Na6H4IBr (C2/m)

This crystal was modelled from Cs3H2Br (P-3m1) by replacing 50% of the Br by I in an ordered pattern, then replacing Cs by Na.

The geometry is from r2SCAN (500 eV cutoff) under symmetry constraints. Values from the hybrid HSE06 and PBEsol follow a separate relaxation.

Computing times, on virtual CPUs of a shared AMD EPYC server
Method | k-points | One run
r2SCAN | 6×4×6 | 70 s on 1 CPU
PBEsol | 6×4×6 | 34 s on 1 CPU
DD-r2SCANH | 4×2×4 | 58 s on 2 CPUs
HSE06 | 4×3×4 | 49 s on 2 CPUs
One run is the wall time to compute the 12-atom cell from scratch, at fixed geometry with those k-points, plus any analysis of its bands, orbitals and charges, which differs between methods. One run of DD-r2SCANH leaves out the run for its permittivity. Semilocal runs correct the energies, forces and stresses of HSE06 for a coarse k-mesh, and a single run's time leaves them out.

Spin-orbit coupling is left out of the properties listed below, though the crystal holds I. The formation energy's elemental references include the Br2 molecule and the I2 molecule. The HSE06 k-mesh is coarse, which can put its gap about 0.05 eV off.

data_Na6H4IBr
_symmetry_space_group_name_H-M 'C2/m'
_symmetry_Int_Tables_number 12
_cell_length_a 19.681
_cell_length_b 3.859
_cell_length_c 6.698
_cell_angle_alpha 90
_cell_angle_beta 109.71
_cell_angle_gamma 90
loop_
_atom_site_label
_atom_site_fract_x
_atom_site_fract_y
_atom_site_fract_z
H1 0.8204 0 0.1479
H2 0.3222 0 0.6616
I1 0 0.5 0.5
Br1 0 0 0
Na1 0.2523 0 0.2381
Na2 0.109 0 0.4258
Na3 0.3964 0 0.0486

Property | Method and value
Band gap (eV) | r2SCAN gives 3.32, HSE06 gives 3.67, PBEsol gives 2.61
Formation energy (eV/atom) | r2SCAN gives −0.670, HSE06 gives −0.587, PBEsol gives −0.568
Volume per atom (Å³) | r2SCAN gives 19.95, HSE06 gives 20.06, PBEsol gives 19.57
Mean static permittivity | r2SCAN gives 12.3, PBEsol gives 13.0
Bulk modulus (GPa) | HSE06 gives 18, PBEsol gives 19

In r2SCAN the valence edge is mainly I p; the conduction edge is mainly Na s. The hybrid DD-r2SCANH in a DFT program disagrees on the band gap, giving 5.23 eV.

At 0 K, r2SCAN finds no imaginary vibration at the zone centre, though the machine-learned potential PET-OMat-S finds it unstable, with imaginary vibration in a supercell of 48 atoms (down to 27i cm⁻¹).